Crystal record: CsKPdH2 (R3m)

This crystal was built from CsRbPdH2 (R3m) by replacing Rb by K.

VASP relaxed the cell in HSE06, with PBE PAW potentials (H, K_sv, Pd, Cs_sv), a 520 eV cutoff, Gaussian smearing of 0.02 eV, 25% exact exchange screened at 0.2 1/Å, and energies, forces and stresses corrected to twice the k-points along each axis by r2SCAN's change. That geometry also served for RPA@r2SCAN (VASP). A copy was also relaxed with r2SCAN (VASP).

Computing times, on virtual CPUs of a shared Intel Xeon server
Method | k-points | One run
HSE06 (VASP) | 4×4×4 | not given
r2SCAN (VASP) | 6×6×6 | not given
rSCAN (GPAW) | 6×6×6 | 3.8 min on 2 CPUs
HSEsol (VASP) | 3×3×3 | not given
RPA@r2SCAN (VASP) | n/a | not given
One run is the wall time to compute the 5-atom cell from scratch, at fixed geometry with those k-points, plus any analysis of its bands, orbitals and charges, which differs between methods. Semilocal runs correct the energies, forces and stresses of HSE06 (VASP) for a coarse k-mesh, and a single run's time leaves them out. The RPA's time for a cell covers about twenty starts of its program, on the primitive cell and several k-meshes, which count as one run.

The RPA's numerical error is about 5 meV per atom in a crystal with a clear gap and 15 in one without, or at times three times that, so it doesn't resolve smaller differences.

Property | HSE06 | r2SCAN | RPA@r2SCAN
Band gap (eV) | 2.62 | 2.14 | n/a
Formation energy (eV/atom) | −0.318 | −0.284 | −0.256
Volume per atom (Å³) | 29.90 | 29.34 | n/a
Harmonic-mean electron mass (m_e) | n/a | 0.778 | n/a
Harmonic-mean hole mass (m_e) | n/a | 3.15 | n/a

In HSE06 the gap is indirect. N12 in the program VASP disagrees on the formation energy, giving −0.103 eV/atom.

At 0 K, PBEsol in the program Quantum ESPRESSO finds no imaginary vibration at the zone centre.

data_CsKPdH2
_symmetry_space_group_name_H-M 'R3m'
_symmetry_Int_Tables_number 160
_cell_length_a 5.323
_cell_length_b 5.323
_cell_length_c 18.278
_cell_angle_alpha 90
_cell_angle_beta 90
_cell_angle_gamma 120
loop_
_atom_site_label
_atom_site_fract_x
_atom_site_fract_y
_atom_site_fract_z
H1 0 0 0.3478
H2 0 0 0.1633
K1 0 0 0.5003
Pd1 0 0 0.254
Cs1 0 0 0.9998